Relaxed structures: KSbI4

Biaxial strain was applied to KSbI4 in the (100) plane. Positive strain is tensile. Indices refer to the conventional cell of the ordered crystal (C2/m). The atoms and the rest of the lattice relaxed, so that the only stress is the imposed one.

KSbI4 (C2/m), relaxed in HSE06+D3 (VASP):
{"group": "C2/m", "cell": {"a": 14.07, "b": 4.462, "c": 8.704, "beta": 103.48}, "sites": [["I", "4i", 0.1246, 0, 0.407], ["I", "4i", 0.132, 0.5, 0.8243], ["K", "2a", 0, 0, 0], ["Sb", "2d", 0, 0.5, 0.5]]}

KSbI4 (C2/m), relaxed in rev-vdW-DF2 (VASP):
{"group": "C2/m", "cell": {"a": 13.764, "b": 4.448, "c": 8.596, "beta": 103.68}, "sites": [["I", "4i", 0.13, 0, 0.4035], ["I", "4i", 0.1392, 0.5, 0.8311], ["K", "2a", 0, 0, 0], ["Sb", "2d", 0, 0.5, 0.5]]}

KSbI4 (C2/m), -0.75% biaxial strain in the (100) plane, relaxed in HSE06+D3 (VASP):
{"group": "C2/m", "cell": {"a": 14.145, "b": 4.429, "c": 8.64, "beta": 103.2}, "sites": [["I", "4i", 0.1247, 0, 0.4051], ["I", "4i", 0.1324, 0.5, 0.8244], ["K", "2a", 0, 0, 0], ["Sb", "2d", 0, 0.5, 0.5]]}

KSbI4 (C2/m), -0.75% biaxial strain in the (100) plane, relaxed in rev-vdW-DF2 (VASP):
{"group": "C2/m", "cell": {"a": 13.848, "b": 4.414, "c": 8.531, "beta": 103.43}, "sites": [["I", "4i", 0.1302, 0, 0.4021], ["I", "4i", 0.1394, 0.5, 0.8314], ["K", "2a", 0, 0, 0], ["Sb", "2d", 0, 0.5, 0.5]]}

KSbI4 (C2/m), -0.75% biaxial strain in the (100) plane, relaxed in r2SCAN+D3(BJ) (VASP):
{"group": "C2/m", "cell": {"a": 13.928, "b": 4.413, "c": 8.554, "beta": 103.51}, "sites": [["I", "4i", 0.128, 0, 0.4032], ["I", "4i", 0.1369, 0.5, 0.8297], ["K", "2a", 0, 0, 0], ["Sb", "2d", 0, 0.5, 0.5]]}

KSbI4 (C2/m), +0.75% biaxial strain in the (100) plane, relaxed in HSE06+D3 (VASP):
{"group": "C2/m", "cell": {"a": 13.997, "b": 4.496, "c": 8.771, "beta": 103.75}, "sites": [["I", "4i", 0.1245, 0, 0.409], ["I", "4i", 0.1315, 0.5, 0.824], ["K", "2a", 0, 0, 0], ["Sb", "2d", 0, 0.5, 0.5]]}

KSbI4 (C2/m), +0.75% biaxial strain in the (100) plane, relaxed in rev-vdW-DF2 (VASP):
{"group": "C2/m", "cell": {"a": 13.68, "b": 4.481, "c": 8.66, "beta": 103.95}, "sites": [["I", "4i", 0.1298, 0, 0.405], ["I", "4i", 0.139, 0.5, 0.8307], ["K", "2a", 0, 0, 0], ["Sb", "2d", 0, 0.5, 0.5]]}

KSbI4 (C2/m), +0.75% biaxial strain in the (100) plane, relaxed in r2SCAN+D3(BJ) (VASP):
{"group": "C2/m", "cell": {"a": 13.762, "b": 4.479, "c": 8.683, "beta": 104.01}, "sites": [["I", "4i", 0.1277, 0, 0.4062], ["I", "4i", 0.1365, 0.5, 0.8289], ["K", "2a", 0, 0, 0], ["Sb", "2d", 0, 0.5, 0.5]]}

KSbI4 (C2/m), +1.5% biaxial strain in the (100) plane, relaxed in HSE06+D3 (VASP):
{"group": "C2/m", "cell": {"a": 13.919, "b": 4.529, "c": 8.836, "beta": 104.03}, "sites": [["I", "4i", 0.1245, 0, 0.411], ["I", "4i", 0.1311, 0.5, 0.8238], ["K", "2a", 0, 0, 0], ["Sb", "2d", 0, 0.5, 0.5]]}

KSbI4 (C2/m), +1.5% biaxial strain in the (100) plane, relaxed in rev-vdW-DF2 (VASP):
{"group": "C2/m", "cell": {"a": 13.594, "b": 4.514, "c": 8.725, "beta": 104.22}, "sites": [["I", "4i", 0.1296, 0, 0.4065], ["I", "4i", 0.1388, 0.5, 0.8304], ["K", "2a", 0, 0, 0], ["Sb", "2d", 0, 0.5, 0.5]]}

KSbI4 (C2/m), +1.5% biaxial strain in the (100) plane, relaxed in r2SCAN+D3(BJ) (VASP):
{"group": "C2/m", "cell": {"a": 13.679, "b": 4.513, "c": 8.748, "beta": 104.28}, "sites": [["I", "4i", 0.1275, 0, 0.4077], ["I", "4i", 0.1363, 0.5, 0.8285], ["K", "2a", 0, 0, 0], ["Sb", "2d", 0, 0.5, 0.5]]}

KSbI4 (C2/m), +1.5% biaxial strain in the (100) plane, other dimensions held, relaxed in HSE06+D3 (VASP):
{"group": "C2/m", "cell": {"a": 14.083, "b": 4.529, "c": 8.836, "beta": 103.66}, "sites": [["I", "4i", 0.1235, 0, 0.4105], ["I", "4i", 0.1294, 0.5, 0.8226], ["K", "2a", 0, 0, 0], ["Sb", "2d", 0, 0.5, 0.5]]}

KSbI4 (C2/m), +1.5% biaxial strain in the (100) plane, other dimensions held, relaxed in rev-vdW-DF2 (VASP):
{"group": "C2/m", "cell": {"a": 13.776, "b": 4.514, "c": 8.725, "beta": 103.88}, "sites": [["I", "4i", 0.1288, 0, 0.4064], ["I", "4i", 0.137, 0.5, 0.8291], ["K", "2a", 0, 0, 0], ["Sb", "2d", 0, 0.5, 0.5]]}

KSbI4 (C2/m), +1.5% biaxial strain in the (100) plane, other dimensions held, relaxed in r2SCAN+D3(BJ) (VASP):
{"group": "C2/m", "cell": {"a": 13.857, "b": 4.513, "c": 8.748, "beta": 103.95}, "sites": [["I", "4i", 0.1267, 0, 0.4077], ["I", "4i", 0.1344, 0.5, 0.8274], ["K", "2a", 0, 0, 0], ["Sb", "2d", 0, 0.5, 0.5]]}
